Relaxed structures: BN

In BN, one N atom in 16 was replaced by F or Cl. All runs used one cell of 32 atoms, in which the atoms and the lattice relaxed.

F substituting for N in BN (F-43m), 1 in 16, relaxed in r2SCAN (VASP):
{"group": "I-43m", "cell": {"a": 7.289}, "sites": [["B", "8c", 0.1476, 0.1476, 0.8524], ["B", "24g", 0.1238, 0.1238, 0.3741], ["F", "2a", 0, 0, 0], ["N", "6b", 0, 0, 0.5], ["N", "24g", 0.0016, 0.2513, 0.7487]]}

F substituting for N in BN (F-43m), 1 in 16, relaxed in PBEsol (VASP):
{"group": "I-43m", "cell": {"a": 7.277}, "sites": [["B", "8c", 0.1468, 0.1468, 0.8532], ["B", "24g", 0.1239, 0.1239, 0.3742], ["F", "2a", 0, 0, 0], ["N", "6b", 0, 0, 0.5], ["N", "24g", 0.0012, 0.2514, 0.7486]]}

Cl substituting for N in BN (F-43m), 1 in 16, relaxed in r2SCAN (VASP):
{"group": "I-43m", "cell": {"a": 7.373}, "sites": [["B", "8c", 0.1561, 0.1561, 0.8439], ["B", "24g", 0.1234, 0.1234, 0.3747], ["Cl", "2a", 0, 0, 0], ["N", "6b", 0, 0, 0.5], ["N", "24g", 0.0028, 0.2538, 0.7462]]}

Cl substituting for N in BN (F-43m), 1 in 16, relaxed in PBEsol (VASP):
{"group": "I-43m", "cell": {"a": 7.356}, "sites": [["B", "8c", 0.1558, 0.1558, 0.8442], ["B", "24g", 0.1234, 0.1234, 0.3746], ["Cl", "2a", 0, 0, 0], ["N", "6b", 0, 0, 0.5], ["N", "24g", 0.0023, 0.2539, 0.7461]]}

Cl substituting for N in BN (F-43m), 1 in 16, relaxed in PBEsol+D3 (GPAW):
{"group": "I-43m", "cell": {"a": 7.334}, "sites": [["B", "8c", 0.1555, 0.1555, 0.8445], ["B", "24g", 0.1235, 0.1235, 0.3746], ["Cl", "2a", 0, 0, 0], ["N", "6b", 0, 0, 0.5], ["N", "24g", 0.0021, 0.2538, 0.7462]]}
